Orthorhombic K4Ag2AsBi from first principles

The starting structure is that of K2AgBi (C222_1), with half of the Bi replaced by As in one ordered arrangement.

PBEsol: plane-wave DFT (VASP), gave the structure
HSE06@PBE: hybrid DFT (GPAW), at the PBEsol geometry
PET-MAD-S 1.6+D3(BJ): machine-learned potential, relaxed for itself
TPSS: meta-GGA DFT (VASP), at the PBEsol geometry

Computing times, on virtual CPUs of a shared Intel Xeon server
Method | k-points | One run
PBEsol (VASP) | 4×4×4 | not given
TPSS (VASP) | 4×4×4 | not given
HSE06@PBE (GPAW) | 2×2×2 | 66 s on 2 CPUs
PET-MAD-S 1.6+D3(BJ) | n/a | under 1 s on 1 CPU
One run is the wall time to compute the 8-atom cell from scratch, at fixed geometry with those k-points, plus any analysis of its bands, orbitals and charges, which differs between methods.

Spin-orbit coupling is left out of the properties listed below, though the crystal holds Bi.

data_K4Ag2AsBi
_symmetry_space_group_name_H-M 'Amm2'
_symmetry_Int_Tables_number 38
_cell_length_a 6.137
_cell_length_b 10.288
_cell_length_c 8.087
_cell_angle_alpha 90
_cell_angle_beta 90
_cell_angle_gamma 90
loop_
_atom_site_label
_atom_site_fract_x
_atom_site_fract_y
_atom_site_fract_z
K1 0.5 0.3206 0.3624
K2 0 0.1665 0.1564
As1 0.5 0 0.2312
Ag1 0.26 0 0.4846
Bi1 0 0 0.7618

Property | Method and value
Band gap (eV) | PBEsol gives 0.99, HSE06@PBE gives 1.62, TPSS gives 1.17
Formation energy (eV/atom) | PBEsol gives −0.334, PET-MAD-S 1.6+D3(BJ) gives −0.464
Volume per atom (Å³) | PBEsol gives 31.91, PET-MAD-S 1.6+D3(BJ) gives 31.60
Bulk modulus (GPa) | PBEsol gives 20, PET-MAD-S 1.6+D3(BJ) gives 21
Harmonic-mean electron mass (m_e) | PBEsol gives 0.228, TPSS gives 0.274
Harmonic-mean hole mass (m_e) | PBEsol gives 1.50, TPSS gives 1.56
Shear modulus (GPa) | PBEsol gives 10, PET-MAD-S 1.6+D3(BJ) gives 8

In PBEsol the gap is indirect; the valence edge is mainly As p and Bi p.

At 0 K, PBEsol finds no imaginary vibration at the zone centre.